Relaxed structures from a DFT study of Si on O's site in ZrO2 (Pca21)

They can include metastable forms and reference structures, such as a clean host or a free molecule. Learned potentials proposed many of the starting structures, and made any amorphous part.

A periodic cell (O127SiZr64, charge +2), relaxed in r2SCAN:
192
Lattice="0 10.1442 10.1948 0 10.1442 -10.1948 -10.5722 10.1442 0" pbc="T T T"
O -1.128 10.495 -8.871
O -3.86 14.986 -8.922
O -6.509 15.416 -8.918
O -7.251 18.125 -8.343
Si -0.244 11.78 -8.137
O -1.662 12.839 -8.142
Zr -0.137 8.902 -7.59
Zr -3.006 11.25 -7.554
Zr -5.466 14.057 -7.649
Zr -8.086 16.394 -7.647
O -1.496 10.289 -6.352
O -4.053 15.023 -6.37
O -6.699 15.399 -6.374
O -9.262 19.953 -6.326
O -0.707 7.938 -5.816
O -3.38 12.324 -5.778
O -6.001 13.027 -5.836
O -8.619 17.343 -5.787
O -3.364 17.41 -5.839
O -5.991 18.084 -5.819
O -8.597 22.452 -5.8
O -0.67 13.176 -5.674
Zr -10.404 21.482 -5.188
Zr -2.503 8.941 -5.06
Zr -5.172 11.348 -5.054
Zr -7.77 14.034 -5.112
Zr -2.482 14.031 -5.067
Zr -10.404 16.378 -5.101
Zr -5.126 16.39 -5.092
Zr -7.758 19.061 -5.072
O -1.235 5.267 -3.831
O -3.874 9.958 -3.811
O -6.511 10.304 -3.816
O -1.22 10.351 -3.839
O -9.166 14.995 -3.813
O -3.879 15.019 -3.811
O -6.521 15.399 -3.814
O -1.232 15.416 -3.814
O -9.161 20.104 -3.826
O -3.865 20.094 -3.819
O -6.506 20.46 -3.82
O -9.132 25.188 -3.793
O -1.933 7.965 -3.264
O -7.214 13.004 -3.306
O -9.871 17.396 -3.267
O -4.578 17.4 -3.275
O -1.936 18.077 -3.29
O -9.855 22.486 -3.293
O -7.205 23.166 -3.264
O -4.605 12.322 -3.237
O -1.972 13.05 -3.234
O -7.229 18.089 -3.229
Zr -0.177 3.897 -2.582
Zr -2.809 6.262 -2.574
Zr -0.154 8.986 -2.578
Zr -8.051 11.292 -2.619
Zr -0.157 14.017 -2.563
Zr -2.81 16.376 -2.561
Zr -8.109 21.464 -2.57
Zr -5.444 8.948 -2.541
Zr -2.801 11.324 -2.549
Zr -5.464 14.033 -2.534
Zr -8.111 16.387 -2.545
Zr -5.45 19.096 -2.547
O -1.431 5.275 -1.286
O -4.06 9.944 -1.268
O -6.697 10.341 -1.268
O -1.419 10.331 -1.281
O -9.376 15.02 -1.25
O -4.08 15.035 -1.269
O -6.733 15.395 -1.261
O -1.428 15.41 -1.268
O -9.351 20.096 -1.278
O -4.07 20.102 -1.271
O -6.708 20.482 -1.275
O -9.351 25.158 -1.266
O -0.772 2.899 -0.786
O -8.628 12.334 -0.798
O -3.361 7.251 -0.725
O -6.01 7.949 -0.719
O -0.71 7.959 -0.722
O -3.359 12.327 -0.707
O -6.015 13.037 -0.693
O -0.707 13.028 -0.721
O -8.649 17.392 -0.698
O -3.366 17.407 -0.735
O -5.994 18.097 -0.707
O -0.707 18.103 -0.724
O -8.635 22.469 -0.726
O -3.337 22.47 -0.701
O -5.982 23.17 -0.715
O -8.616 27.517 -0.68
Zr -10.369 11.322 -0.386
Zr -2.509 3.924 -0.077
Zr -5.13 6.248 -0.021
Zr -7.767 8.964 0.005
Zr -2.482 8.964 -0.015
Zr -5.126 11.322 -0.009
Zr -7.793 14.022 0.004
Zr -2.482 14.031 -0.007
Zr -10.42 16.422 -0.012
Zr -5.151 16.38 0.002
Zr -2.503 19.043 -0.033
Zr -7.772 19.116 -0.025
Zr -10.413 21.472 -0.006
Zr -5.133 21.462 -0.021
Zr -7.774 24.163 0
Zr -10.405 26.529 -0.018
O -9.196 10.109 1.243
O -1.284 5.229 1.268
O -3.867 9.948 1.278
O -6.503 10.317 1.285
O -1.224 10.329 1.268
O -9.182 15.006 1.328
O -3.87 15.027 1.273
O -6.53 15.381 1.285
O -1.223 15.421 1.278
O -9.153 20.085 1.27
O -3.872 20.067 1.279
O -6.506 20.482 1.278
O -9.152 25.172 1.281
O -4.604 7.242 1.81
O -1.945 7.954 1.827
O -4.617 12.323 1.836
O -7.341 13.003 1.845
O -1.946 13.033 1.828
O -4.582 17.396 1.816
O -7.241 18.1 1.816
O -1.929 18.154 1.81
O -9.865 22.475 1.826
O -4.533 22.506 1.819
O -7.211 23.169 1.829
O -9.857 27.559 1.826
O -9.901 17.357 1.863
Zr -2.859 6.288 2.528
Zr -5.444 8.955 2.547
Zr -0.166 8.965 2.541
Zr -2.814 11.329 2.536
Zr -0.168 14.033 2.539
Zr -2.808 16.402 2.533
Zr -5.486 19.074 2.536
Zr -8.103 21.468 2.546
Zr -8.038 11.264 2.621
Zr -5.465 14.019 2.553
Zr -8.074 16.418 2.561
Zr -0.164 4.192 2.677
O -1.411 5.356 3.827
O -4.069 9.953 3.827
O -6.68 10.317 3.837
O -1.433 10.338 3.811
O -4.077 15.029 3.805
O -6.718 15.392 3.836
O -1.43 15.405 3.816
O -9.369 20.111 3.803
O -6.733 20.472 3.831
O -9.352 25.154 3.821
O -9.322 15.086 3.897
O -4.138 20.097 3.851
O -6.012 18.074 4.346
O -0.696 7.995 4.411
O -3.356 12.327 4.371
O -5.995 13.02 4.374
O -0.705 13.037 4.384
O -8.644 17.426 4.372
O -3.357 17.405 4.359
O -8.643 22.468 4.401
Zr -2.494 8.968 5.079
Zr -5.12 11.321 5.099
Zr -7.757 14.027 5.133
Zr -2.49 14.031 5.075
Zr -5.129 16.388 5.083
Zr -7.773 19.101 5.083
Zr -10.427 21.466 5.081
Zr -10.403 16.463 5.167
O -9.163 20.092 6.327
O -1.24 10.333 6.36
O -3.867 15.025 6.364
O -6.494 15.396 6.381
O -4.577 12.32 6.931
O -1.949 13.032 6.905
O -4.572 17.406 6.911
O -7.217 18.089 6.919
O -9.849 17.396 6.958
O -9.901 22.412 7.003
Zr -0.189 8.934 7.594
Zr -2.817 11.331 7.623
Zr -5.447 14.02 7.637
Zr -8.064 16.395 7.672
O -9.265 19.979 8.831
O -1.444 10.281 8.89
O -4.043 15.01 8.914
O -6.689 15.389 8.928

A periodic cell (O127SiZr64, charge +4), relaxed in r2SCAN:
192
Lattice="0 10.1442 10.1948 0 10.1442 -10.1948 -10.5722 10.1442 0" pbc="T T T"
O -1.222 10.374 -8.921
O -3.915 15.003 -8.92
O -6.539 15.434 -8.907
O -9.219 20.202 -8.949
O -1.979 12.961 -8.461
O -7.28 18.185 -8.319
Zr -0.206 8.944 -7.649
Zr -2.868 11.269 -7.632
Zr -5.478 14.032 -7.645
Zr -8.103 16.403 -7.644
O -1.44 10.327 -6.368
O -4.087 15.028 -6.353
O -6.731 15.397 -6.364
O -9.334 20.127 -6.374
O -6.679 20.41 -6.308
O -0.712 7.964 -5.826
O -3.378 12.332 -5.824
O -6.015 13.028 -5.799
O -0.795 13.011 -5.848
O -8.649 17.398 -5.802
O -3.391 17.434 -5.842
O -6.005 18.07 -5.809
Zr -2.493 8.959 -5.09
Zr -5.148 11.332 -5.094
Zr -7.784 14.03 -5.095
Zr -10.426 16.392 -5.101
Zr -5.143 16.384 -5.083
Zr -10.458 21.474 -5.105
Zr -2.552 14.007 -5.018
Zr -7.764 19.034 -5.025
O -1.216 5.267 -3.818
O -3.871 9.965 -3.814
O -6.528 10.33 -3.816
O -1.213 10.36 -3.832
O -9.167 15.022 -3.802
O -3.879 15.036 -3.784
O -6.523 15.4 -3.814
O -1.21 15.384 -3.805
O -9.164 20.124 -3.835
O -3.861 20.094 -3.814
O -6.502 20.472 -3.796
O -9.122 25.216 -3.832
O -9.801 22.547 -3.413
O -1.93 7.978 -3.272
O -4.582 12.346 -3.271
O -1.934 13.015 -3.254
O -9.859 17.419 -3.268
O -4.586 17.404 -3.258
O -1.942 18.087 -3.28
O -7.245 13.043 -3.215
O -7.225 18.102 -3.232
O -7.178 23.152 -3.239
Zr -0.167 3.89 -2.551
Zr -2.798 6.28 -2.561
Zr -5.459 8.969 -2.553
Zr -0.163 8.972 -2.563
Zr -8.097 11.32 -2.55
Zr -8.111 16.399 -2.552
Zr -2.818 11.319 -2.537
Zr -5.449 14.039 -2.546
Zr -0.156 14.03 -2.54
Zr -2.814 16.409 -2.524
Zr -5.429 19.104 -2.527
Zr -8.094 21.447 -2.539
O -1.421 5.259 -1.294
O -4.074 9.947 -1.268
O -6.719 10.337 -1.254
O -1.431 10.316 -1.277
O -6.701 15.43 -1.287
O -1.431 15.403 -1.262
O -9.353 20.103 -1.281
O -4.056 20.105 -1.261
O -6.707 20.488 -1.261
O -9.365 25.183 -1.275
O -9.344 15.029 -1.235
O -4.08 15.022 -1.244
O -8.661 22.489 -0.759
O -3.38 22.491 -0.758
O -0.715 2.902 -0.669
O -3.365 7.26 -0.711
O -0.714 7.945 -0.723
O -6.031 7.95 -0.723
O -3.372 12.33 -0.713
O -6.031 13.026 -0.683
O -0.722 13.012 -0.744
O -8.649 17.389 -0.687
O -3.366 17.401 -0.704
O -5.995 18.106 -0.698
O -0.724 18.108 -0.733
O -5.991 23.185 -0.693
O -8.654 27.551 -0.724
O -8.683 12.314 -0.637
Zr -2.547 3.917 -0.084
Zr -10.482 11.265 -0.127
Zr -7.757 14.053 -0.121
Zr -5.155 6.24 -0.02
Zr -7.775 8.937 -0.025
Zr -2.499 8.966 0
Zr -5.105 11.324 -0.012
Zr -2.485 14.036 0.001
Zr -10.436 16.438 -0.015
Zr -5.134 16.397 0.019
Zr -7.767 19.119 -0.019
Zr -2.492 19.096 -0.014
Zr -10.423 21.469 0.007
Zr -5.138 21.475 0.011
Zr -7.789 24.173 0.009
Zr -10.433 26.541 0
O -1.371 5.361 1.226
O -3.868 9.964 1.285
O -6.483 10.319 1.287
O -1.224 10.327 1.275
O -3.864 15.025 1.299
O -6.537 15.329 1.282
O -1.229 15.408 1.286
O -9.164 20.069 1.279
O -3.879 20.075 1.283
O -6.523 20.47 1.284
O -9.168 25.183 1.281
O -9.144 14.809 1.385
O -4.625 7.254 1.804
O -4.658 12.334 1.846
O -1.952 13.024 1.824
O -7.226 18.101 1.814
O -1.952 18.12 1.824
O -9.87 22.47 1.821
O -4.595 22.456 1.847
O -7.237 23.171 1.828
O -9.87 27.578 1.815
O -1.956 7.98 1.852
O -9.88 17.302 1.859
O -4.604 17.381 1.853
O -7.428 13.028 1.962
Zr -0.636 3.985 2.549
Zr -2.905 6.317 2.538
Zr -0.172 8.954 2.541
Zr -2.799 16.4 2.547
Zr -5.452 19.107 2.549
Zr -5.411 8.928 2.577
Zr -7.975 10.993 2.566
Zr -2.804 11.331 2.554
Zr -0.166 14.029 2.552
Zr -5.385 14.062 2.601
Zr -8.046 16.47 2.556
Zr -8.103 21.464 2.551
Si -8.87 13.487 2.689
O -4.066 9.963 3.835
O -1.418 10.32 3.811
O -9.242 14.806 3.755
O -4.053 15.036 3.839
O -1.428 15.405 3.831
O -9.356 20.072 3.826
O -4.082 20.093 3.834
O -6.721 20.464 3.833
O -9.361 25.177 3.83
O -1.474 5.308 3.87
O -6.693 15.397 3.854
O -8.561 12.461 4.118
O -0.701 7.951 4.4
O -3.341 12.334 4.377
O -5.964 13.027 4.408
O -0.704 13.027 4.386
O -8.645 17.329 4.371
O -3.352 17.41 4.38
O -6.024 18.084 4.362
O -8.644 22.462 4.39
Zr -2.487 8.965 5.09
Zr -5.098 11.326 5.124
Zr -2.468 14.033 5.11
Zr -10.424 16.427 5.139
Zr -5.103 16.425 5.109
Zr -7.778 19.102 5.095
Zr -10.412 21.465 5.093
Zr -7.653 14.069 5.257
O -1.231 10.329 6.364
O -3.846 15.039 6.386
O -6.465 15.402 6.415
O -9.154 20.095 6.369
O -4.561 12.334 6.919
O -1.928 13.037 6.947
O -9.875 17.405 6.905
O -4.574 17.425 6.922
O -7.228 18.096 6.917
O -9.881 22.452 6.97
Zr -0.179 8.951 7.61
Zr -2.816 11.329 7.627
Zr -5.41 14.018 7.681
Zr -8.083 16.415 7.671
O -1.419 10.338 8.902
O -4.064 15.048 8.916
O -6.716 15.396 8.935
O -9.359 20.076 8.897

A periodic cell (O127SiZr64, charge -1, atomic moments summing to 0.6 μB), relaxed in r2SCAN:
192
Lattice="0 10.1442 10.1948 0 10.1442 -10.1948 -10.5722 10.1442 0" pbc="T T T"
O -1.251 10.378 -8.986
O -9.098 20.003 -8.998
O -3.934 15.049 -8.95
O -6.53 15.414 -8.931
O -7.198 18.086 -8.365
O -2.126 13.227 -8.313
Si -10.361 22.122 -7.933
Zr -0.122 9.031 -7.652
Zr -5.46 14.044 -7.665
Zr -2.797 11.382 -7.649
Zr -8.1 16.409 -7.649
O -1.465 10.27 -6.36
O -4.08 15.038 -6.379
O -6.708 15.387 -6.379
O -9.212 19.883 -6.324
O -0.696 7.944 -5.819
O -3.317 12.327 -5.79
O -5.987 13.03 -5.821
O -3.381 17.432 -5.838
O -5.989 18.066 -5.828
O -8.586 17.311 -5.75
O -8.52 22.383 -5.702
O -0.674 13.222 -5.52
Zr -10.381 21.505 -5.198
Zr -2.484 8.948 -5.102
Zr -5.119 11.336 -5.114
Zr -7.77 14.037 -5.113
Zr -2.491 14.048 -5.056
Zr -10.406 16.405 -5.111
Zr -5.128 16.384 -5.095
Zr -7.744 19.061 -5.07
O -1.225 5.261 -3.835
O -3.868 9.955 -3.832
O -6.502 10.329 -3.843
O -1.226 10.371 -3.846
O -9.158 15.004 -3.815
O -3.883 15.042 -3.803
O -6.518 15.401 -3.815
O -1.235 15.453 -3.781
O -9.163 20.101 -3.824
O -3.857 20.104 -3.824
O -6.5 20.468 -3.808
O -9.141 25.18 -3.807
O -1.931 7.968 -3.267
O -4.593 12.328 -3.266
O -7.222 13.022 -3.284
O -9.873 17.397 -3.253
O -4.583 17.412 -3.269
O -1.945 18.098 -3.289
O -2.001 13.088 -3.162
O -7.224 18.091 -3.218
O -9.865 22.474 -3.239
O -7.215 23.186 -3.244
Zr -0.174 3.887 -2.571
Zr -2.798 6.257 -2.566
Zr -5.436 8.959 -2.577
Zr -0.159 8.997 -2.593
Zr -8.072 11.304 -2.605
Zr -2.798 11.326 -2.565
Zr -0.17 14.025 -2.568
Zr -8.105 16.381 -2.551
Zr -8.108 21.47 -2.574
Zr -5.462 14.027 -2.543
Zr -2.812 16.403 -2.537
Zr -5.446 19.105 -2.537
O -1.413 5.265 -1.293
O -4.053 9.948 -1.285
O -6.687 10.347 -1.294
O -1.417 10.339 -1.287
O -9.364 15.012 -1.265
O -4.082 15.025 -1.265
O -6.732 15.389 -1.259
O -1.431 15.415 -1.253
O -9.35 20.095 -1.281
O -4.073 20.106 -1.271
O -6.714 20.483 -1.269
O -9.362 25.168 -1.273
O -0.753 2.864 -0.778
O -5.971 7.944 -0.767
O -8.645 12.318 -0.765
O -3.34 7.255 -0.73
O -0.702 7.978 -0.721
O -3.351 12.322 -0.706
O -6.009 13.028 -0.709
O -0.698 13.04 -0.701
O -8.634 17.396 -0.713
O -3.36 17.4 -0.714
O -5.988 18.101 -0.705
O -0.699 18.1 -0.744
O -8.625 22.465 -0.711
O -3.357 22.478 -0.72
O -5.984 23.186 -0.709
O -8.616 27.513 -0.709
Zr -10.399 11.285 -0.22
Zr -2.502 3.903 -0.009
Zr -5.138 6.238 -0.032
Zr -7.736 8.937 -0.041
Zr -2.476 8.962 -0.016
Zr -5.111 11.324 -0.021
Zr -7.797 14.005 0.019
Zr -2.48 14.034 -0.012
Zr -10.412 16.423 -0.035
Zr -5.137 16.388 0.003
Zr -7.766 19.11 -0.015
Zr -2.489 19.099 -0.004
Zr -10.405 21.476 -0.018
Zr -5.131 21.474 -0.002
Zr -7.781 24.178 -0.01
Zr -10.41 26.553 0.005
O -1.313 5.395 1.232
O -3.847 9.963 1.266
O -6.454 10.281 1.258
O -1.213 10.344 1.26
O -9.186 15.043 1.292
O -3.866 15.03 1.274
O -6.523 15.383 1.282
O -1.223 15.409 1.276
O -9.148 20.097 1.263
O -3.858 20.111 1.276
O -6.511 20.473 1.271
O -9.157 25.168 1.276
O -4.584 7.269 1.784
O -4.596 12.324 1.83
O -7.269 12.987 1.834
O -1.946 13.037 1.828
O -9.882 17.401 1.836
O -4.579 17.408 1.819
O -7.224 18.102 1.826
O -1.917 18.117 1.809
O -9.871 22.47 1.83
O -4.616 22.456 1.847
O -7.235 23.18 1.825
O -1.962 8.003 1.86
O -9.863 27.549 1.855
Zr -2.866 6.287 2.52
Zr -5.417 8.943 2.549
Zr -0.166 8.97 2.533
Zr -2.8 11.331 2.53
Zr -5.46 14.02 2.546
Zr -0.162 14.038 2.533
Zr -8.087 16.413 2.549
Zr -2.793 16.415 2.527
Zr -5.435 19.119 2.533
Zr -8.093 21.472 2.532
Zr -0.257 4.198 2.62
Zr -7.974 11.196 2.568
O -4.04 9.956 3.82
O -1.416 10.348 3.808
O -4.073 15.026 3.809
O -6.716 15.396 3.825
O -1.429 15.403 3.812
O -9.351 20.109 3.797
O -4.075 20.122 3.814
O -6.708 20.479 3.811
O -9.36 25.148 3.822
O -1.481 5.374 3.877
O -6.624 10.288 3.86
O -9.34 15.075 3.866
O -0.688 7.993 4.404
O -3.347 12.331 4.368
O -5.973 13.031 4.38
O -0.705 13.034 4.371
O -8.637 17.424 4.37
O -3.351 17.4 4.353
O -5.985 18.098 4.358
O -8.628 22.47 4.378
Zr -2.48 8.968 5.073
Zr -5.11 11.32 5.094
Zr -7.768 14.014 5.109
Zr -2.484 14.038 5.072
Zr -10.411 16.431 5.14
Zr -5.124 16.391 5.075
Zr -7.759 19.108 5.069
Zr -10.412 21.472 5.072
O -1.225 10.34 6.349
O -9.149 20.097 6.321
O -3.861 15.027 6.359
O -6.497 15.402 6.369
O -4.581 12.328 6.925
O -1.943 13.027 6.896
O -9.85 17.405 6.934
O -4.566 17.406 6.898
O -7.219 18.1 6.91
O -9.875 22.449 6.933
Zr -0.18 8.948 7.597
Zr -2.812 11.337 7.631
Zr -5.446 14.029 7.636
Zr -8.079 16.394 7.646
O -9.293 20.023 8.829
O -1.44 10.29 8.87
O -4.062 15.034 8.901
O -6.706 15.395 8.912

A periodic cell (O127SiZr64, charge +1, atomic moments summing to 0.7 μB), relaxed in r2SCAN:
192
Lattice="0 10.1442 10.1948 0 10.1442 -10.1948 -10.5722 10.1442 0" pbc="T T T"
O -9.165 20.125 -8.988
O -1.153 10.541 -8.87
O -3.858 14.985 -8.921
O -6.505 15.413 -8.925
O -7.229 18.108 -8.361
O -1.732 12.894 -8.213
Si -0.215 11.907 -8.106
Zr -5.464 14.057 -7.654
Zr -8.093 16.404 -7.651
Zr -0.133 8.962 -7.62
Zr -2.974 11.266 -7.583
O -4.07 15.036 -6.374
O -6.705 15.4 -6.38
O -1.5 10.281 -6.346
O -9.259 19.936 -6.328
O -0.705 7.945 -5.824
O -3.376 12.332 -5.798
O -6.002 13.03 -5.838
O -8.607 17.339 -5.78
O -3.371 17.425 -5.84
O -5.991 18.092 -5.828
O -8.598 22.446 -5.809
O -0.683 13.18 -5.64
Zr -10.41 21.494 -5.203
Zr -2.497 8.94 -5.069
Zr -5.158 11.35 -5.073
Zr -7.772 14.041 -5.116
Zr -2.481 14.039 -5.076
Zr -10.406 16.396 -5.11
Zr -5.129 16.397 -5.099
Zr -7.755 19.073 -5.083
O -1.231 5.268 -3.837
O -3.873 9.962 -3.82
O -6.508 10.314 -3.83
O -1.222 10.358 -3.838
O -9.161 15.004 -3.816
O -3.88 15.031 -3.815
O -6.519 15.405 -3.819
O -1.229 15.43 -3.801
O -9.16 20.108 -3.83
O -3.864 20.102 -3.826
O -6.505 20.467 -3.83
O -9.133 25.189 -3.794
O -1.93 7.964 -3.267
O -4.601 12.329 -3.251
O -7.213 13.014 -3.305
O -9.871 17.401 -3.269
O -4.578 17.408 -3.278
O -1.938 18.087 -3.292
O -9.857 22.49 -3.29
O -7.206 23.172 -3.269
O -1.979 13.064 -3.216
O -7.225 18.095 -3.237
Zr -0.171 3.897 -2.585
Zr -2.804 6.258 -2.574
Zr -5.437 8.953 -2.557
Zr -0.154 8.993 -2.585
Zr -8.054 11.298 -2.624
Zr -2.799 11.329 -2.555
Zr -0.159 14.023 -2.566
Zr -8.108 16.393 -2.553
Zr -2.809 16.383 -2.563
Zr -5.45 19.103 -2.554
Zr -8.113 21.472 -2.578
Zr -5.462 14.037 -2.543
O -1.425 5.264 -1.293
O -4.056 9.946 -1.276
O -6.687 10.343 -1.286
O -1.418 10.337 -1.283
O -9.372 15.021 -1.258
O -4.08 15.039 -1.272
O -6.732 15.399 -1.265
O -1.429 15.419 -1.263
O -9.352 20.103 -1.284
O -4.071 20.108 -1.278
O -6.71 20.486 -1.284
O -9.354 25.164 -1.267
O -0.758 2.881 -0.796
O -8.627 12.328 -0.796
O -3.348 7.25 -0.73
O -5.988 7.94 -0.742
O -0.708 7.968 -0.727
O -3.358 12.329 -0.71
O -6.011 13.039 -0.702
O -0.705 13.036 -0.718
O -8.644 17.404 -0.716
O -3.362 17.413 -0.736
O -5.991 18.103 -0.714
O -0.7 18.112 -0.726
O -8.633 22.474 -0.729
O -3.339 22.475 -0.707
O -5.984 23.175 -0.723
O -8.613 27.514 -0.69
Zr -10.365 11.3 -0.343
Zr -2.484 3.913 -0.056
Zr -5.121 6.245 -0.022
Zr -7.752 8.956 -0.019
Zr -2.481 8.966 -0.017
Zr -5.126 11.324 -0.017
Zr -7.791 14.02 0.003
Zr -2.482 14.036 -0.012
Zr -10.414 16.43 -0.021
Zr -5.148 16.386 -0.002
Zr -7.77 19.122 -0.032
Zr -2.501 19.057 -0.034
Zr -10.411 21.478 -0.013
Zr -5.133 21.47 -0.026
Zr -7.774 24.172 -0.006
Zr -10.403 26.541 -0.01
O -1.288 5.278 1.248
O -3.867 9.956 1.27
O -6.503 10.315 1.266
O -1.222 10.338 1.264
O -3.864 15.036 1.269
O -9.155 15.052 1.307
O -6.517 15.383 1.281
O -1.223 15.424 1.276
O -9.15 20.096 1.262
O -3.873 20.075 1.27
O -6.507 20.487 1.268
O -9.15 25.176 1.278
O -4.594 7.249 1.801
O -1.949 7.971 1.833
O -4.616 12.328 1.828
O -7.34 13.002 1.84
O -1.948 13.038 1.824
O -9.891 17.385 1.846
O -4.579 17.405 1.81
O -7.232 18.109 1.806
O -1.927 18.167 1.801
O -9.867 22.48 1.822
O -4.553 22.496 1.818
O -7.217 23.175 1.822
O -9.866 27.558 1.843
Zr -2.851 6.285 2.528
Zr -5.447 8.96 2.536
Zr -0.167 8.972 2.536
Zr -2.814 11.334 2.53
Zr -5.466 14.02 2.547
Zr -0.168 14.04 2.534
Zr -2.801 16.415 2.527
Zr -5.476 19.089 2.529
Zr -8.102 21.475 2.537
Zr -8.09 11.248 2.581
Zr -8.066 16.433 2.559
Zr -0.14 4.228 2.658
O -4.071 9.961 3.818
O -6.69 10.326 3.816
O -1.435 10.346 3.808
O -4.074 15.032 3.799
O -6.711 15.399 3.829
O -1.432 15.409 3.811
O -9.368 20.121 3.795
O -4.129 20.102 3.838
O -6.728 20.477 3.819
O -9.358 25.157 3.819
O -1.447 5.36 3.858
O -9.299 15.104 3.906
O -6.009 18.079 4.339
O -0.696 8.001 4.406
O -3.358 12.334 4.363
O -5.99 13.033 4.376
O -0.708 13.04 4.374
O -8.648 17.445 4.363
O -3.357 17.406 4.35
O -8.641 22.476 4.387
Zr -2.495 8.974 5.074
Zr -5.126 11.325 5.086
Zr -7.761 14.025 5.118
Zr -2.489 14.036 5.068
Zr -5.127 16.391 5.075
Zr -7.769 19.11 5.075
Zr -10.424 21.473 5.074
Zr -10.409 16.461 5.158
O -9.161 20.098 6.316
O -1.237 10.341 6.358
O -3.866 15.028 6.359
O -6.495 15.401 6.373
O -4.577 12.325 6.924
O -1.945 13.033 6.896
O -9.848 17.403 6.949
O -4.566 17.409 6.9
O -7.216 18.095 6.912
O -9.886 22.43 6.967
Zr -0.186 8.942 7.59
Zr -2.815 11.339 7.622
Zr -5.445 14.026 7.632
Zr -8.066 16.396 7.662
O -9.263 19.989 8.814
O -1.443 10.285 8.891
O -4.04 15.011 8.914
O -6.69 15.391 8.92
